Computed properties of FeCo2Pd (P2/m)

The starting structure is that of Co (Fm-3m), with 1/4 of the Co replaced by Pd and 1/4 of the Co replaced by Fe in one ordered arrangement.

We optimised the atoms and lattice with plane-wave PBEsol in GPAW, keeping the symmetry. For comparison we relaxed it with the machine-learned potential SevenNet-l3i5.

Computing times, on virtual CPUs of a shared server
Method | k-points | One run
PBEsol (GPAW) | 9×15×9 | 4.9 min on 8 CPUs
SevenNet-l3i5 | n/a | under 1 s on 1 CPU
One run is the wall time to compute the 4-atom cell from scratch, at fixed geometry with those k-points, plus any analysis of its bands, orbitals and charges, which differs between methods.

The density of states is a broadened average over interpolated bands, and can be 20% or more from the value at the Fermi level itself. The Fermi velocity is from interpolated bands, which at times puts it 10 to 20% too low. Bulk FeCo2Pd was computed with parallel spins. At its relaxed geometry under PBEsol, the lower of two antiparallel starts ends about 105 meV per magnetic atom higher, and no other order was tried.

The crystal is monoclinic (P2/m). Its primitive cell in fractional coordinates:
a, b, c = 4.404, 2.585, 4.43 Å; α, β, γ = 90°, 109.02°, 90°
Fe 0 0.5 0.5
Co 0.5 0.5 0
Co 0.5 0 0.5
Pd 0 0 0

Formation energy (eV/atom): PBEsol gives 0.066, SevenNet-l3i5 gives 0.056
Spin moment per atom (μB): PBEsol gives 1.61
Volume per atom (Å³): PBEsol gives 11.92, SevenNet-l3i5 gives 12.56
Bulk modulus (GPa): SevenNet-l3i5 gives 198
Density of states at E_F (states/eV per atom): PBEsol gives 0.88
Mean Fermi velocity (10⁵ m/s): PBEsol gives 3.0

It has no band gap in PBEsol, and the states at the Fermi level are mainly Co d. LAK in the program VASP has no result, as it relaxes the parent to another structure.

At 0 K, SevenNet-l3i5 finds it unstable, with imaginary vibration at the zone centre (down to 70i cm⁻¹). In PBEsol it is unstable against its elements.